Relaxed structures: Sn3GeSi10

In Sn3GeSi10, every Si atom was replaced by C or Pb. Each began in the structure of Sn3GeSi10, and the atoms and the lattice relaxed within its symmetry.

Sn3GeSi10 (R3m), relaxed in PBEsol (VASP):
{"group": "R3m", "cell": {"a": 4.018, "c": 69.11}, "sites": [["Ge", "3a", 0, 0, 0.5388], ["Si", "3a", 0, 0, 0.0748], ["Si", "3a", 0, 0, 0.1087], ["Si", "3a", 0, 0, 0.2165], ["Si", "3a", 0, 0, 0.2505], ["Si", "3a", 0, 0, 0.5042], ["Si", "3a", 0, 0, 0.6386], ["Si", "3a", 0, 0, 0.6725], ["Si", "3a", 0, 0, 0.7857], ["Si", "3a", 0, 0, 0.9275], ["Si", "3a", 0, 0, 0.9616], ["Sn", "3a", 0, 0, 0.3534], ["Sn", "3a", 0, 0, 0.3939], ["Sn", "3a", 0, 0, 0.8232]]}

Sn3GeSi10 (R3m), relaxed in SCAN+rVV10 (VASP):
{"group": "R3m", "cell": {"a": 4.01, "c": 68.99}, "sites": [["Ge", "3a", 0, 0, 0.4613], ["Si", "3a", 0, 0, 0.0383], ["Si", "3a", 0, 0, 0.0725], ["Si", "3a", 0, 0, 0.2144], ["Si", "3a", 0, 0, 0.3273], ["Si", "3a", 0, 0, 0.3612], ["Si", "3a", 0, 0, 0.4959], ["Si", "3a", 0, 0, 0.7496], ["Si", "3a", 0, 0, 0.7836], ["Si", "3a", 0, 0, 0.8914], ["Si", "3a", 0, 0, 0.9252], ["Sn", "3a", 0, 0, 0.1767], ["Sn", "3a", 0, 0, 0.6061], ["Sn", "3a", 0, 0, 0.6466]]}

Sn3GeSi10 (R3m), relaxed in LDA (SIESTA):
{"group": "R3m", "cell": {"a": 4.004, "c": 68.866}, "sites": [["Ge", "3a", 0, 0, 0.5388], ["Si", "3a", 0, 0, 0.0748], ["Si", "3a", 0, 0, 0.1088], ["Si", "3a", 0, 0, 0.2165], ["Si", "3a", 0, 0, 0.2506], ["Si", "3a", 0, 0, 0.5041], ["Si", "3a", 0, 0, 0.6386], ["Si", "3a", 0, 0, 0.6725], ["Si", "3a", 0, 0, 0.7857], ["Si", "3a", 0, 0, 0.9275], ["Si", "3a", 0, 0, 0.9616], ["Sn", "3a", 0, 0, 0.3534], ["Sn", "3a", 0, 0, 0.3939], ["Sn", "3a", 0, 0, 0.8232]]}

Sn3GeC10 (R3m), unstable to distortion according to a learned potential, relaxed in PBEsol (VASP):
{"group": "R3m", "cell": {"a": 3.129, "c": 54.413}, "sites": [["C", "3a", 0, 0, 0.0439], ["C", "3a", 0, 0, 0.0709], ["C", "3a", 0, 0, 0.215], ["C", "3a", 0, 0, 0.3399], ["C", "3a", 0, 0, 0.3669], ["C", "3a", 0, 0, 0.4907], ["C", "3a", 0, 0, 0.7479], ["C", "3a", 0, 0, 0.7754], ["C", "3a", 0, 0, 0.8915], ["C", "3a", 0, 0, 0.9185], ["Ge", "3a", 0, 0, 0.4556], ["Sn", "3a", 0, 0, 0.1752], ["Sn", "3a", 0, 0, 0.6036], ["Sn", "3a", 0, 0, 0.6548]]}

Sn3GeC10 (R3m), unstable to distortion according to a learned potential, relaxed in SCAN+rVV10 (VASP):
{"group": "R3m", "cell": {"a": 3.148, "c": 54.288}, "sites": [["C", "3a", 0, 0, 0.0438], ["C", "3a", 0, 0, 0.0708], ["C", "3a", 0, 0, 0.2151], ["C", "3a", 0, 0, 0.3397], ["C", "3a", 0, 0, 0.3668], ["C", "3a", 0, 0, 0.4908], ["C", "3a", 0, 0, 0.7478], ["C", "3a", 0, 0, 0.7754], ["C", "3a", 0, 0, 0.8918], ["C", "3a", 0, 0, 0.9189], ["Ge", "3a", 0, 0, 0.4555], ["Sn", "3a", 0, 0, 0.175], ["Sn", "3a", 0, 0, 0.6036], ["Sn", "3a", 0, 0, 0.6549]]}

Sn3GeC10 (R3m), unstable to distortion according to a learned potential, relaxed in LDA (SIESTA):
{"group": "R3m", "cell": {"a": 3.121, "c": 54.287}, "sites": [["C", "3a", 0, 0, 0.0812], ["C", "3a", 0, 0, 0.1085], ["C", "3a", 0, 0, 0.2245], ["C", "3a", 0, 0, 0.2522], ["C", "3a", 0, 0, 0.5091], ["C", "3a", 0, 0, 0.6331], ["C", "3a", 0, 0, 0.6604], ["C", "3a", 0, 0, 0.7849], ["C", "3a", 0, 0, 0.929], ["C", "3a", 0, 0, 0.9563], ["Ge", "3a", 0, 0, 0.5444], ["Sn", "3a", 0, 0, 0.3453], ["Sn", "3a", 0, 0, 0.3963], ["Sn", "3a", 0, 0, 0.8247]]}

Sn3GePb10 (R3m), unstable to distortion according to a learned potential, relaxed in PBEsol (VASP):
{"group": "R3m", "cell": {"a": 4.763, "c": 82.163}, "sites": [["Ge", "3a", 0, 0, 0.5351], ["Pb", "3a", 0, 0, 0.0713], ["Pb", "3a", 0, 0, 0.1076], ["Pb", "3a", 0, 0, 0.2107], ["Pb", "3a", 0, 0, 0.2473], ["Pb", "3a", 0, 0, 0.5017], ["Pb", "3a", 0, 0, 0.6435], ["Pb", "3a", 0, 0, 0.6799], ["Pb", "3a", 0, 0, 0.7878], ["Pb", "3a", 0, 0, 0.9273], ["Pb", "3a", 0, 0, 0.9635], ["Sn", "3a", 0, 0, 0.3583], ["Sn", "3a", 0, 0, 0.3929], ["Sn", "3a", 0, 0, 0.8231]]}

Sn3GePb10 (R3m), unstable to distortion according to a learned potential, relaxed in SCAN+rVV10 (VASP):
{"group": "R3m", "cell": {"a": 4.724, "c": 81.555}, "sites": [["Ge", "3a", 0, 0, 0.4649], ["Pb", "3a", 0, 0, 0.0364], ["Pb", "3a", 0, 0, 0.0725], ["Pb", "3a", 0, 0, 0.2125], ["Pb", "3a", 0, 0, 0.3203], ["Pb", "3a", 0, 0, 0.3566], ["Pb", "3a", 0, 0, 0.4983], ["Pb", "3a", 0, 0, 0.7525], ["Pb", "3a", 0, 0, 0.789], ["Pb", "3a", 0, 0, 0.8924], ["Pb", "3a", 0, 0, 0.9286], ["Sn", "3a", 0, 0, 0.1771], ["Sn", "3a", 0, 0, 0.6072], ["Sn", "3a", 0, 0, 0.6418]]}

Sn3GePb10 (R3m), unstable to distortion according to a learned potential, relaxed in LDA (SIESTA):
{"group": "R3m", "cell": {"a": 4.739, "c": 81.68}, "sites": [["Ge", "3a", 0, 0, 0.5352], ["Pb", "3a", 0, 0, 0.0714], ["Pb", "3a", 0, 0, 0.1077], ["Pb", "3a", 0, 0, 0.2107], ["Pb", "3a", 0, 0, 0.2473], ["Pb", "3a", 0, 0, 0.5017], ["Pb", "3a", 0, 0, 0.6435], ["Pb", "3a", 0, 0, 0.6798], ["Pb", "3a", 0, 0, 0.7877], ["Pb", "3a", 0, 0, 0.9273], ["Pb", "3a", 0, 0, 0.9635], ["Sn", "3a", 0, 0, 0.3583], ["Sn", "3a", 0, 0, 0.3929], ["Sn", "3a", 0, 0, 0.8231]]}
